Relaxed structures: Mg2CoZnO4

In Mg2CoZnO4, one Co atom in 4 was replaced by In or Sb. All runs used one cell of 32 atoms, in which the atoms and the lattice relaxed.

Mg2CoZnO4 (Pmm2), spin-polarized, relaxed in PBEsol (VASP):
{"group": "Pmm2", "cell": {"a": 2.948, "b": 2.989, "c": 8.495}, "sites": [["Co", "1d", 0.5, 0.5, 0.2516], ["Mg", "1a", 0, 0, 0.4973], ["Mg", "1d", 0.5, 0.5, 0.7505], ["O", "1a", 0, 0, 0.2521], ["O", "1a", 0, 0, 0.7466], ["O", "1d", 0.5, 0.5, 0.0003], ["O", "1d", 0.5, 0.5, 0.5008], ["Zn", "1a", 0, 0, 0.0009]]}

In substituting for Co in Mg2CoZnO4 (Pmm2), 1 in 4, spin-polarized, relaxed in PBEsol (VASP):
32
Lattice="6.002 0 0 0 -6.0359 0 -3.001 0 -8.5334" pbc="T T T"
O 1.501 -4.527 -8.483
Zn -2.973 -2.985 -8.517
Zn -0.028 -2.985 -8.517
O -1.5 -1.509 -8.476
O 1.501 -1.509 -8.509
Zn -2.973 -0.033 -8.517
Zn -0.028 -0.033 -8.517
O -0.001 -6.03 -6.377
O 3.002 -6.03 -6.377
Mg -1.501 -4.527 -6.418
Mg 1.501 -4.527 -6.393
O -0.001 -3.024 -6.377
O 3.002 -3.024 -6.377
Mg -1.501 -1.509 -6.386
Mg 1.5 -1.509 -6.424
O -1.5 -4.527 -4.299
O 1.501 -4.527 -4.287
Mg 0.026 -2.986 -4.266
Mg 2.975 -2.986 -4.266
O -1.501 -1.509 -4.312
O 1.501 -1.509 -4.336
Mg 0.026 -0.032 -4.266
Mg 2.975 -0.032 -4.266
Co 1.5 -4.527 -2.15
O 0.017 -2.997 -2.151
O 2.984 -2.997 -2.151
Co 4.502 -1.509 -2.154
O 0.017 -0.021 -2.151
O 2.984 -0.021 -2.151
In 4.502 -4.527 -2.113
Co 1.501 -1.509 -2.149
O 1.501 -4.527 -0.001

Sb substituting for Co in Mg2CoZnO4 (Pmm2), 1 in 4, spin-polarized, relaxed in PBEsol (VASP):
32
Lattice="6.0109 0 0 0 -6.0553 0 -3.0055 0 -8.6174" pbc="T T T"
O -1.516 -4.537 -8.605
Zn -2.984 -2.986 -8.571
Zn -0.048 -2.986 -8.571
O 1.489 -1.509 -8.587
Zn -2.984 -0.032 -8.571
Zn -0.048 -0.032 -8.571
O 1.489 -4.537 -8.467
O -1.516 -1.509 -8.521
Mg -1.516 -4.537 -6.48
Mg 1.489 -1.509 -6.486
O -0.018 -6.048 -6.428
O 2.997 -6.048 -6.428
Mg 1.489 -4.537 -6.419
O -0.018 -3.025 -6.428
O 2.997 -3.025 -6.428
Mg -1.516 -1.509 -6.428
O -1.516 -4.537 -4.364
O 1.489 -1.509 -4.408
O 1.489 -4.537 -4.329
Mg 0.021 -2.982 -4.314
Mg 2.958 -2.982 -4.314
O 4.495 -1.509 -4.343
Mg 0.021 -0.036 -4.314
Mg 2.958 -0.036 -4.314
Co 1.489 -4.537 -2.164
O 0.075 -2.943 -2.175
O 2.904 -2.943 -2.175
Co 1.489 -1.509 -2.179
Co 4.495 -1.509 -2.166
O 0.075 -0.075 -2.175
O 2.904 -0.075 -2.175
Sb 4.495 -4.537 -2.109
